Relaxed structures: InGa2PSb2

Hydrostatic pressure was applied to InGa2PSb2. The atoms and the lattice relaxed at each pressure.

InGa2PSb2 (P3m1), relaxed in r2SCAN+SOC (our DFT code):
{"group": "P3m1", "cell": {"a": 4.276, "c": 10.575}, "sites": [["Ga", "1a", 0, 0, 0.691], ["Ga", "1b", "1/3", "2/3", 0.9759], ["In", "1c", "2/3", "1/3", 0.3384], ["P", "1a", 0, 0, 0.9144], ["Sb", "1b", "1/3", "2/3", 0.2266], ["Sb", "1c", "2/3", "1/3", 0.6037]]}

InGa2PSb2 (P3m1), relaxed in rMS-RPBEl (VASP):
{"group": "P3m1", "cell": {"a": 4.288, "c": 10.659}, "sites": [["Ga", "1a", 0, 0, 0.6907], ["Ga", "1b", "1/3", "2/3", 0.978], ["In", "1c", "2/3", "1/3", 0.3381], ["P", "1a", 0, 0, 0.9138], ["Sb", "1b", "1/3", "2/3", 0.2273], ["Sb", "1c", "2/3", "1/3", 0.6021]]}

InGa2PSb2 (P3m1), at 2 GPa, relaxed in r2SCAN (our DFT code):
{"group": "P3m1", "cell": {"a": 4.224, "c": 10.479}, "sites": [["Ga", "1a", 0, 0, 0.6912], ["Ga", "1b", "1/3", "2/3", 0.9756], ["In", "1c", "2/3", "1/3", 0.339], ["P", "1a", 0, 0, 0.9149], ["Sb", "1b", "1/3", "2/3", 0.2256], ["Sb", "1c", "2/3", "1/3", 0.6037]]}

InGa2PSb2 (P3m1), at 2 GPa, relaxed in PBEsol (our DFT code):
{"group": "P3m1", "cell": {"a": 4.202, "c": 10.436}, "sites": [["Ga", "1a", 0, 0, 0.6923], ["Ga", "1b", "1/3", "2/3", 0.9732], ["In", "1c", "2/3", "1/3", 0.3399], ["P", "1a", 0, 0, 0.9162], ["Sb", "1b", "1/3", "2/3", 0.2245], ["Sb", "1c", "2/3", "1/3", 0.6039]]}

InGa2PSb2 (P3m1), at 2 GPa, relaxed in r2SCAN+SOC (our DFT code):
{"group": "P3m1", "cell": {"a": 4.223, "c": 10.476}, "sites": [["Ga", "1a", 0, 0, 0.6913], ["Ga", "1b", "1/3", "2/3", 0.9753], ["In", "1c", "2/3", "1/3", 0.3391], ["P", "1a", 0, 0, 0.915], ["Sb", "1b", "1/3", "2/3", 0.2256], ["Sb", "1c", "2/3", "1/3", 0.6037]]}

InGa2PSb2 (P3m1), at 2 GPa, relaxed in rMS-RPBEl (VASP):
{"group": "P3m1", "cell": {"a": 4.233, "c": 10.557}, "sites": [["Ga", "1a", 0, 0, 0.6916], ["Ga", "1b", "1/3", "2/3", 0.9775], ["In", "1c", "2/3", "1/3", 0.3384], ["P", "1a", 0, 0, 0.9147], ["Sb", "1b", "1/3", "2/3", 0.226], ["Sb", "1c", "2/3", "1/3", 0.6019]]}

InGa2PSb2 (P3m1), at 4 GPa, relaxed in r2SCAN (our DFT code):
{"group": "P3m1", "cell": {"a": 4.178, "c": 10.394}, "sites": [["Ga", "1a", 0, 0, 0.6916], ["Ga", "1b", "1/3", "2/3", 0.975], ["In", "1c", "2/3", "1/3", 0.3396], ["P", "1a", 0, 0, 0.9154], ["Sb", "1b", "1/3", "2/3", 0.2248], ["Sb", "1c", "2/3", "1/3", 0.6036]]}

InGa2PSb2 (P3m1), at 4 GPa, relaxed in PBEsol (our DFT code):
{"group": "P3m1", "cell": {"a": 4.156, "c": 10.352}, "sites": [["Ga", "1a", 0, 0, 0.6928], ["Ga", "1b", "1/3", "2/3", 0.9725], ["In", "1c", "2/3", "1/3", 0.3405], ["P", "1a", 0, 0, 0.9168], ["Sb", "1b", "1/3", "2/3", 0.2234], ["Sb", "1c", "2/3", "1/3", 0.604]]}

InGa2PSb2 (P3m1), at 4 GPa, relaxed in r2SCAN+SOC (our DFT code):
{"group": "P3m1", "cell": {"a": 4.178, "c": 10.392}, "sites": [["Ga", "1a", 0, 0, 0.6917], ["Ga", "1b", "1/3", "2/3", 0.9748], ["In", "1c", "2/3", "1/3", 0.3397], ["P", "1a", 0, 0, 0.9155], ["Sb", "1b", "1/3", "2/3", 0.2247], ["Sb", "1c", "2/3", "1/3", 0.6036]]}

InGa2PSb2 (P3m1), at 4 GPa, relaxed in rMS-RPBEl (VASP):
{"group": "P3m1", "cell": {"a": 4.19, "c": 10.461}, "sites": [["Ga", "1a", 0, 0, 0.6911], ["Ga", "1b", "1/3", "2/3", 0.9756], ["In", "1c", "2/3", "1/3", 0.3402], ["P", "1a", 0, 0, 0.915], ["Sb", "1b", "1/3", "2/3", 0.2254], ["Sb", "1c", "2/3", "1/3", 0.6027]]}

InGa2PSb2 (P3m1), at 6 GPa, relaxed in r2SCAN (our DFT code):
{"group": "P3m1", "cell": {"a": 4.138, "c": 10.32}, "sites": [["Ga", "1a", 0, 0, 0.692], ["Ga", "1b", "1/3", "2/3", 0.9745], ["In", "1c", "2/3", "1/3", 0.3402], ["P", "1a", 0, 0, 0.9159], ["Sb", "1b", "1/3", "2/3", 0.2239], ["Sb", "1c", "2/3", "1/3", 0.6035]]}

InGa2PSb2 (P3m1), at 6 GPa, relaxed in PBEsol (our DFT code):
{"group": "P3m1", "cell": {"a": 4.115, "c": 10.275}, "sites": [["Ga", "1a", 0, 0, 0.6932], ["Ga", "1b", "1/3", "2/3", 0.9719], ["In", "1c", "2/3", "1/3", 0.341], ["P", "1a", 0, 0, 0.9174], ["Sb", "1b", "1/3", "2/3", 0.2225], ["Sb", "1c", "2/3", "1/3", 0.6039]]}

InGa2PSb2 (P3m1), at 6 GPa, relaxed in r2SCAN+SOC (our DFT code):
{"group": "P3m1", "cell": {"a": 4.137, "c": 10.319}, "sites": [["Ga", "1a", 0, 0, 0.6921], ["Ga", "1b", "1/3", "2/3", 0.9743], ["In", "1c", "2/3", "1/3", 0.3403], ["P", "1a", 0, 0, 0.916], ["Sb", "1b", "1/3", "2/3", 0.2238], ["Sb", "1c", "2/3", "1/3", 0.6036]]}

InGa2PSb2 (P3m1), at 6 GPa, relaxed in rMS-RPBEl (VASP):
{"group": "P3m1", "cell": {"a": 4.152, "c": 10.364}, "sites": [["Ga", "1a", 0, 0, 0.6913], ["Ga", "1b", "1/3", "2/3", 0.9747], ["In", "1c", "2/3", "1/3", 0.3408], ["P", "1a", 0, 0, 0.9156], ["Sb", "1b", "1/3", "2/3", 0.2246], ["Sb", "1c", "2/3", "1/3", 0.6031]]}
